Computed properties of Ag2SnAsP (P2/m)

This crystal was derived from Cu2SnP2 (P-3m1) by replacing Cu by Ag, then making a 1 + 1 superlattice of P and As (11-20) planes (on the ordered crystal's own axes).

r2SCAN: meta-GGA DFT (VASP), gave the structure
HSE06: hybrid DFT (VASP), at the r2SCAN geometry
PBEsol: plane-wave DFT (VASP), relaxed for itself

Computing times, on virtual CPUs of a shared AMD EPYC server
Method | k-points | One run
r2SCAN (VASP) | 8×5×5 | not given
r2SCAN (GPAW) | 8×5×5 | 3.7 min on 8 CPUs
PBEsol (VASP) | 8×5×5 | not given
OFR2 (VASP) | 8×5×5 | not given
MS2 (VASP) | 8×5×5 | not given
HSE06 (VASP) | 8×6×6 | not given
One run is the wall time to compute the 10-atom cell from scratch, at fixed geometry with those k-points, plus any analysis of its bands, orbitals and charges, which differs between methods. HSE06 (VASP) takes its exact exchange from every second k-point along each axis.

The formation energy's elemental references include orthorhombic P. HSE06 tends to make a metal's bands too wide and its moments too large, so a GGA is often nearer to measurement. The density of states is a broadened average over interpolated bands, and can be 20% or more from the value at the Fermi level itself. A review of the runs doubts the density of states from r2SCAN (VASP), PBEsol (VASP), OFR2 (VASP) and MS2 (VASP), as the k-mesh, or the interpolation on it, may be too coarse.

The crystal is monoclinic (P2/m). Its primitive cell in extended XYZ format, in Å:
10
Lattice="0 0 -4.0164 -0.0173 -7.0958 0 -7.2248 -0.0174 0" pbc="T T T"
As -5.631 -2.378 0
As -1.611 -4.736 0
P -5.662 -5.936 -2.008
P -1.58 -1.177 -2.008
Ag -2.825 -2.328 0
Ag -2.871 -5.982 -2.008
Ag -4.417 -4.786 0
Ag -4.371 -1.131 -2.008
Sn 0 0 0
Sn -0.009 -3.548 -2.008

Property | Method and value
Formation energy (eV/atom) | r2SCAN gives 0.126, PBEsol gives 0.101
Volume per atom (Å³) | r2SCAN gives 20.59, PBEsol gives 20.06
Density of states within 0.4 eV of E_F (states/eV per atom) | r2SCAN gives 0.37, HSE06 gives 0.30, PBEsol gives 0.40

It has no band gap in r2SCAN, and the states at the Fermi level are mainly As p, P p and Ag d. It has none in HSE06 either.

At 0 K, the machine-learned potential SevenNet-0 finds a vibration that is very soft or unstable. In r2SCAN it is unstable against its elements.